Relaxed structures: MoRu

Films of MoRu with (11-20) faces were cut to different thicknesses. Each has the bulk's composition, and bare surfaces. The in-plane lattice was held at the bulk's, and all atoms relaxed.

The (11-20) surface of MoRu (P-6m2), 4.1 Å film, relaxed in PBEsol (VASP):
6
Lattice="4.4027 0 0 0 4.7451 0 0 0 15.7395" pbc="T T F"
Mo 2.201 0.887 6.626
Ru 0 2.299 6.614
Ru 0 0.034 7.87
Mo 2.201 3.084 7.87
Mo 2.201 0.887 9.113
Ru 0 2.299 9.126

The (11-20) surface of MoRu (P-6m2), 12.3 Å film, relaxed in PBEsol (VASP):
18
Lattice="4.4027 0 0 0 4.7451 0 0 0 23.9582" pbc="T T F"
Mo 2.201 0.869 6.624
Ru 0 2.296 6.633
Mo 2.201 3.106 7.809
Ru 0 0.04 7.855
Mo 2.201 0.799 9.216
Ru 0 2.377 9.23
Mo 2.201 3.172 10.61
Ru 0 4.741 10.62
Mo 2.201 0.777 11.979
Ru 0 2.385 11.979
Mo 2.201 3.172 13.348
Ru 0 4.741 13.339
Mo 2.201 0.799 14.742
Ru 0 2.377 14.728
Ru 0 0.04 16.103
Mo 2.201 3.106 16.149
Mo 2.201 0.869 17.334
Ru 0 2.296 17.325
